Trigonal K4Ta3NbS12 from first principles

K4Ta3NbS12 was derived from LiNbO3 (R3c) by replacing Li by K, then replacing O by S, then replacing 75% of the Nb by Ta in an ordered pattern.

Method
We optimised the atoms and lattice with plane-wave PBEsol in VASP, keeping the symmetry. We then ran the hybrid HSE06@PBE (GPAW) on the result. For comparison we relaxed it with the machine-learned potential PET-MAD-S 1.6.

Computing times, on virtual CPUs of a shared Intel Xeon server
Method | k-points | One run
PBEsol (VASP) | 3×3×3 | not given
MS2 (VASP) | 3×3×3 | not given
HSE06@PBE (GPAW) | 2×2×2 | 3.3 min on 4 CPUs
PET-MAD-S 1.6 | n/a | under 1 s on 1 CPU
One run is the wall time to compute the 20-atom cell from scratch, at fixed geometry with those k-points, plus any analysis of its bands, orbitals and charges, which differs between methods.

A machine-learned potential finds that this structure, once disturbed, distorts and gains at least 43 meV per atom. The formation energy's elemental references include the S8 molecule.

Structure
data_K4Ta3NbS12
_symmetry_space_group_name_H-M 'R3m'
_symmetry_Int_Tables_number 160
_cell_length_a 13.639
_cell_length_b 13.639
_cell_length_c 8.453
_cell_angle_alpha 90
_cell_angle_beta 90
_cell_angle_gamma 120
loop_
_atom_site_label
_atom_site_fract_x
_atom_site_fract_y
_atom_site_fract_z
K1 0.3341 0.167 0.1499
K2 0 0 0.4861
S1 0.0857 0.4142 0.1454
S2 0.5856 0.1712 0.1468
S3 0.0856 0.1712 0.1481
Ta1 0.5005 0.0011 0.0192
Nb1 0 0 0.0238

Ta has 6 S at 2.28 to 2.59 Å; Nb has 6 S at 2.28 to 2.61 Å.

Properties
Method | Band gap (eV) | Formation energy (eV/atom) | Volume per atom (Å³)
PBEsol | 0.21 | −1.017 | 22.70
HSE06@PBE | 1.07 | n/a | n/a
PET-MAD-S 1.6 | n/a | −1.239 | 23.25

Stability
At 0 K, PET-MAD-S 1.6 finds it unstable, with imaginary vibration at the zone centre (down to 35i cm⁻¹).